Crystal record: Cs2K2Cu3Ag (Pmm2)

Cs2K2Cu3Ag was built from Cs4Au3Ag (Pmm2) by replacing Au by Cu, then replacing 50% of the Cs by K in an ordered pattern.

The geometry is from r2SCAN (our DFT code, 500 eV cutoff) under symmetry constraints. Values from PBEsol (our DFT code), the hybrid HSEsol+SOC (our DFT code) and the machine-learned potential PET-OMAD-S follow a separate relaxation.

Computing times, on virtual CPUs of a shared AMD EPYC server
Method | k-points | One run
r2SCAN (our DFT code) | 9×8×3 | 2.5 min on 1 CPU
PBEsol (our DFT code) | 9×8×3 | 1.7 min on 1 CPU
r2SCAN+SOC (our DFT code) | 9×8×3 | 1.8 min on 4 CPUs
HSE06 (VASP) | 5×4×2 | not given
HSEsol+SOC (our DFT code) | 9×8×3 | 6 min on 16 CPUs
PET-OMAD-S | n/a | under 1 s on 1 CPU
One run is the wall time to compute the 8-atom cell from scratch, at fixed geometry with those k-points, plus any analysis of its bands, orbitals and charges, which differs between methods.

HSEsol+SOC tends to make a metal's bands too wide and its moments too large, so a GGA is often nearer to measurement. HSEsol is HSE06's screened hybrid on PBEsol in place of PBE. The density of states is a broadened average over interpolated bands, and can be 20% or more from the value at the Fermi level itself.

Orthorhombic, Pmm2 (No. 25), with a = 4.619 Å, b = 5.124 Å, c = 12.541 Å
Ag 1a (0, 0, 0.6785)
Cs 1a (0, 0, 0.9915), 1b (0, 1/2, 0.4753)
K 1c (1/2, 0, 0.2767), 1d (1/2, 1/2, 0.7620)
Cu 1b (0, 1/2, 0.1752), 1c (1/2, 0, 0.5924), 1d (1/2, 1/2, 0.1264)

Property | r2SCAN | PBEsol | HSEsol+SOC | PET-OMAD-S
Formation energy (eV/atom) | 0.308 | 0.348 | n/a | 0.350
Volume per atom (Å³) | 37.11 | 35.14 | 37.23 | 35.14
Bulk modulus (GPa) | n/a | n/a | n/a | 11
Density of states within 0.4 eV of E_F (states/eV per atom) | 0.36 | 0.37 | 0.31 | n/a

It has no band gap in r2SCAN. It has none in HSEsol+SOC either. BEEF-vdW in the program VASP disagrees on the volume per atom, giving 40.81 Å³.

At 0 K, r2SCAN finds no imaginary vibration at the zone centre. In r2SCAN it is unstable against its elements.